Crystal record: La2TiNbGe2 (P-4m2)

This crystal was built from Y2TiNbGe2 (P-4m2) by replacing Y by La.

Method
We optimised the atoms and lattice with plane-wave r2SCAN in our DFT code, keeping the symmetry. For comparison we relaxed it with the hybrid HSE06 (our DFT code), PBEsol (VASP) and the machine-learned potential PET-OMat-S.

Computing times, on virtual CPUs of a shared AMD EPYC server
Method | k-points | One run
r2SCAN (our DFT code) | 10×10×5 | 94 s on 1 CPU
r2SCAN (VASP) | 10×10×5 | not given
PBEsol (VASP) | 10×10×5 | not given
r2SCAN+D3(BJ) (our DFT code) | 10×10×5 | 46 s on 1 CPU
HSE06 (our DFT code) | 8×8×4 | 74 s on 4 CPUs
HISS (our DFT code) | 8×8×4 | 85 s on 4 CPUs
PET-OMat-S | n/a | under 1 s on 1 CPU
One run is the wall time to compute the 6-atom cell from scratch, at fixed geometry with those k-points, plus any analysis of its bands, orbitals and charges, which differs between methods.

HSE06 tends to make a metal's bands too wide and its moments too large, so a GGA is often nearer to measurement. The density of states is a broadened average over interpolated bands, and can be 20% or more from the value at the Fermi level itself.

Structure
The crystal is tetragonal (P-4m2). Its primitive cell in fractional coordinates:
a, b, c = 4.104, 4.104, 8.467 Å; α, β, γ = 90°, 90°, 90°
Ti 0 0 0
Ge 0 0.5 0.7843
Ge 0.5 0 0.2157
La 0 0.5 0.3404
La 0.5 0 0.6596
Nb 0.5 0.5 0

Properties
Property | r2SCAN | HSE06 | PBEsol | PET-OMat-S
Formation energy (eV/atom) | −0.660 | −0.677 | −0.613 | −0.597
Volume per atom (Å³) | 23.76 | 23.83 | 22.49 | 24.18
Bulk modulus (GPa) | n/a | 53 | n/a | 62
Density of states at E_F (states/eV per atom) | 0.80 | 0.59 | 1.05 | n/a
Shear modulus (GPa) | n/a | 32 | n/a | 26
Debye temperature from elasticity (K) | n/a | 254 | n/a | 230
Highest phonon at Γ (cm⁻¹) | n/a | 268 | n/a | 248

It has no band gap in r2SCAN, and the states at the Fermi level are mainly La d and Ti d. It has none in HSE06 or HISS either.

Stability
At 0 K, HSE06 finds no imaginary vibration at the zone centre.